Relaxed structures: SiC

Films of SiC with (11-20) faces were cut to different thicknesses. Each has the bulk's composition, and bare surfaces. The in-plane lattice was held at the bulk's, and all atoms relaxed.

The (11-20) surface of SiC (P3m1), 4.6 Å film, relaxed in PBEsol (GPAW):
18
Lattice="7.8408 0 0 0 5.3461 0 0 0 16.0834" pbc="T T F"
C 7.663 2.635 6.472
Si 5.898 2.745 6.613
C 5.006 4.378 6.599
C 3.633 4.527 6.646
Si 2.811 0.837 6.71
Si 0.517 1.001 6.726
C 5.122 1.746 8.042
C 3.641 1.874 8.042
Si 0.435 3.48 8.042
Si 2.786 3.556 8.042
C 7.62 5.241 8.042
Si 5.79 5.32 8.042
Si 2.811 0.837 9.373
Si 0.517 1.001 9.358
C 3.633 4.527 9.437
Si 5.898 2.745 9.47
C 5.006 4.378 9.484
C 7.663 2.635 9.611

The (11-20) surface of SiC (P3m1), 6.2 Å film, relaxed in PBEsol (GPAW):
24
Lattice="7.8408 0 0 0 5.3461 0 0 0 17.625" pbc="T T F"
Si 3.097 1.116 6.44
C 7.503 2.557 6.501
Si 5.666 2.521 6.555
C 4.959 4.289 6.604
C 3.652 4.64 6.629
Si 0.677 1.118 6.798
Si 0.416 3.487 7.918
Si 2.805 3.57 7.974
Si 5.827 5.307 7.958
C 7.701 5.287 7.992
C 5.087 1.7 8.178
C 3.577 1.831 8.166
C 5.087 4.373 9.447
C 3.577 4.504 9.459
C 7.701 2.614 9.633
Si 0.416 0.814 9.707
Si 2.805 0.897 9.651
Si 5.827 2.634 9.667
Si 0.677 3.791 10.827
C 4.959 1.616 11.021
C 3.652 1.966 10.996
Si 5.666 5.194 11.07
C 7.503 5.23 11.124
Si 3.097 3.789 11.185

The (11-20) surface of SiC (P3m1), 7.7 Å film, relaxed in PBEsol (GPAW):
30
Lattice="7.8408 0 0 0 5.3461 0 0 0 19.1667" pbc="T T F"
Si 3.072 1.101 6.389
Si 5.708 2.54 6.521
C 7.537 2.58 6.472
C 4.968 4.28 6.659
C 3.661 4.647 6.681
Si 0.672 1.117 6.762
Si 0.415 3.486 7.943
Si 2.813 3.571 8.012
Si 5.802 5.307 8.016
C 7.686 5.288 7.999
C 5.091 1.71 8.106
C 3.568 1.827 8.099
Si 0.467 0.872 9.583
Si 2.834 0.918 9.583
Si 5.81 2.63 9.583
C 7.673 2.663 9.583
C 5.093 4.401 9.583
C 3.549 4.486 9.583
C 5.091 1.71 11.061
C 3.568 1.827 11.068
Si 0.415 3.486 11.224
Si 2.813 3.571 11.155
Si 5.802 5.307 11.151
C 7.686 5.288 11.167
Si 0.672 1.117 12.405
C 4.968 4.28 12.508
C 3.661 4.647 12.486
Si 5.708 2.54 12.646
C 7.537 2.58 12.694
Si 3.072 1.101 12.777

The (11-20) surface of SiC (P3m1), 9.3 Å film, relaxed in PBEsol (GPAW):
36
Lattice="7.8408 0 0 0 5.3461 0 0 0 20.7084" pbc="T T F"
Si 3.097 1.115 6.429
Si 5.684 2.53 6.549
C 7.519 2.578 6.483
C 4.965 4.28 6.651
C 3.657 4.65 6.671
Si 0.68 1.132 6.758
Si 0.414 3.493 7.928
Si 2.813 3.571 7.989
Si 5.816 5.31 7.99
C 7.705 5.299 7.985
C 3.572 1.835 8.143
C 5.098 1.705 8.151
C 5.103 4.405 9.541
C 3.548 4.482 9.543
Si 0.471 0.875 9.591
Si 2.842 0.912 9.611
Si 5.796 2.631 9.623
C 7.668 2.658 9.585
Si 0.471 3.548 11.118
Si 2.842 3.585 11.098
Si 5.796 5.304 11.085
C 7.668 5.331 11.124
C 5.103 1.732 11.167
C 3.548 1.809 11.165
C 5.098 4.378 12.557
C 3.572 4.508 12.566
Si 2.813 0.898 12.72
Si 5.816 2.637 12.719
C 7.705 2.626 12.724
Si 0.414 0.82 12.781
C 3.657 1.977 14.037
Si 0.68 3.805 13.951
C 4.965 1.607 14.057
Si 5.684 5.203 14.159
C 7.519 5.251 14.225
Si 3.097 3.788 14.279
